Relaxed structures: Sc2C

In Sc2C, every Sc atom was replaced by Ti or Co. Each began in the structure of Sc2C, and the atoms and the lattice relaxed within its symmetry.

Sc2C (Pnnm), relaxed in PBEsol (our DFT code):
{"group": "Pnnm", "cell": {"a": 5.424, "b": 5.487, "c": 3.321}, "sites": [["C", "2a", 0, 0, 0], ["Sc", "4g", 0.2276, 0.8254, 0.5]]}

Sc2C (Pnnm), relaxed in optB86b-vdW (VASP):
{"group": "Pnnm", "cell": {"a": 5.447, "b": 5.515, "c": 3.333}, "sites": [["C", "2a", 0, 0, 0], ["Sc", "4g", 0.229, 0.8262, 0.5]]}

Sc2C (Pnnm), relaxed in r2SCAN (our DFT code):
{"group": "Pnnm", "cell": {"a": 5.502, "b": 5.547, "c": 3.34}, "sites": [["C", "2a", 0, 0, 0], ["Sc", "4g", 0.2196, 0.8174, 0.5]]}

Sc2C (Pnnm), relaxed in MS-B86bl (VASP):
{"group": "Pnnm", "cell": {"a": 5.519, "b": 5.59, "c": 3.379}, "sites": [["C", "2a", 0, 0, 0], ["Sc", "4g", 0.2266, 0.8246, 0.5]]}

Ti2C (P42/mnm), relaxed in PBEsol (our DFT code):
{"group": "P4_2/mnm", "cell": {"a": 4.984, "c": 3.109}, "sites": [["C", "2a", 0, 0, 0], ["Ti", "4f", 0.2015, 0.7985, 0.5]]}

Ti2C (P42/mnm), relaxed in optB86b-vdW (VASP):
{"group": "P4_2/mnm", "cell": {"a": 5.007, "c": 3.127}, "sites": [["C", "2a", 0, 0, 0], ["Ti", "4f", 0.2016, 0.7984, 0.5]]}

Ti2C (P42/mnm), relaxed in MS-B86bl (VASP):
{"group": "P4_2/mnm", "cell": {"a": 5.035, "c": 3.142}, "sites": [["C", "2a", 0, 0, 0], ["Ti", "4f", 0.2016, 0.7984, 0.5]]}

Co2C (Pnnm), relaxed in optB86b-vdW (VASP):
{"group": "Pnnm", "cell": {"a": 4.323, "b": 4.343, "c": 2.865}, "sites": [["C", "2a", 0, 0, 0], ["Co", "4g", 0.146, 0.7551, 0.5]]}

Co2C (Pnnm), relaxed in MS-B86bl (VASP):
{"group": "Pnnm", "cell": {"a": 4.312, "b": 4.331, "c": 2.855}, "sites": [["C", "2a", 0, 0, 0], ["Co", "4g", 0.1465, 0.7544, 0.5]]}

Ti2C (Pnnm), held on the lattice of Sc2C, relaxed in PBEsol (our DFT code):
{"group": "Pnnm", "cell": {"a": 5.424, "b": 5.487, "c": 3.321}, "sites": [["C", "2a", 0, 0, 0], ["Ti", "4g", 0.1934, 0.8081, 0.5]]}

Ti2C (Pnnm), held on the lattice of Sc2C, relaxed in optB86b-vdW (VASP):
{"group": "Pnnm", "cell": {"a": 5.447, "b": 5.515, "c": 3.333}, "sites": [["C", "2a", 0, 0, 0], ["Ti", "4g", 0.1939, 0.8079, 0.5]]}

Ti2C (Pnnm), held on the lattice of Sc2C, relaxed in r2SCAN (our DFT code):
{"group": "Pnnm", "cell": {"a": 5.503, "b": 5.546, "c": 3.34}, "sites": [["C", "2a", 0, 0, 0], ["Ti", "4g", 0.1912, 0.8101, 0.5]]}

Ti2C (Pnnm), held on the lattice of Sc2C, relaxed in MS-B86bl (VASP):
{"group": "Pnnm", "cell": {"a": 5.52, "b": 5.589, "c": 3.38}, "sites": [["C", "2a", 0, 0, 0], ["Ti", "4g", 0.1917, 0.8091, 0.5]]}
